Crystal record: Cu2Cr2O7 (C2/m)

This crystal was modelled from Ag2Cr2O7 (C2/m) by replacing Ag by Cu.

Method
VASP relaxed the cell in r2SCAN, with PBE PAW potentials (O, Cr, Cu), a 520 eV cutoff, Gaussian smearing of 0.1 eV. That geometry also served for the hybrid HSE06 (VASP) and the hybrid B3LYP (VASP). A copy was also relaxed with the machine-learned potential SevenNet-0.

Computing times, on virtual CPUs of a shared Intel Xeon server
Method | k-points | One run
r2SCAN (VASP) | 6×6×7 | not given
r2SCAN (GPAW) | 6×6×7 | 8.5 min on 8 CPUs
B3LYP (VASP) | 3×3×4 | not given
HSE06 (VASP) | 3×3×4 | not given
SevenNet-0 | n/a | under 1 s on 1 CPU
One run is the wall time to compute the 11-atom cell from scratch, at fixed geometry with those k-points, plus any analysis of its bands, orbitals and charges, which differs between methods.

A machine-learned potential finds that this structure, once disturbed, distorts and gains at least 13 meV per atom. The properties listed below are for a state with no moment on Cr. B3LYP is a global hybrid with parameters that were fitted to molecules.

Properties
Property | Method and value
Band gap (eV) | r2SCAN gives 0.12, HSE06 gives 0.52, B3LYP gives 0.90
Formation energy (eV/atom) | r2SCAN gives −1.431
Volume per atom (Å³) | r2SCAN gives 12.50, SevenNet-0 gives 13.95
Bulk modulus (GPa) | SevenNet-0 gives 30

Stability
At 0 K, SevenNet-0 finds it unstable, with imaginary vibration at the zone centre (down to 304i cm⁻¹).

Structure
The crystal is monoclinic (C2/m). Its primitive cell in extended XYZ format, in Å:
11
Lattice="3.5889 -4.1138 -0.2079 3.5889 4.1138 -0.2079 -1.4947 0 4.7429" pbc="T T T"
O -0.747 0 2.371
O 1.841 0 3.258
O 3.842 0 1.069
O 1.136 1.356 0.92
O 4.547 -1.356 3.407
O 4.547 1.356 3.407
O 1.136 -1.356 0.92
Cr 0.903 0 1.846
Cr 4.78 0 2.482
Cu 3.589 -1.511 -0.208
Cu 3.589 1.511 -0.208

Cr has 4 O at 1.66 to 1.73 Å; Cu has 4 O at 1.92 to 1.99 Å.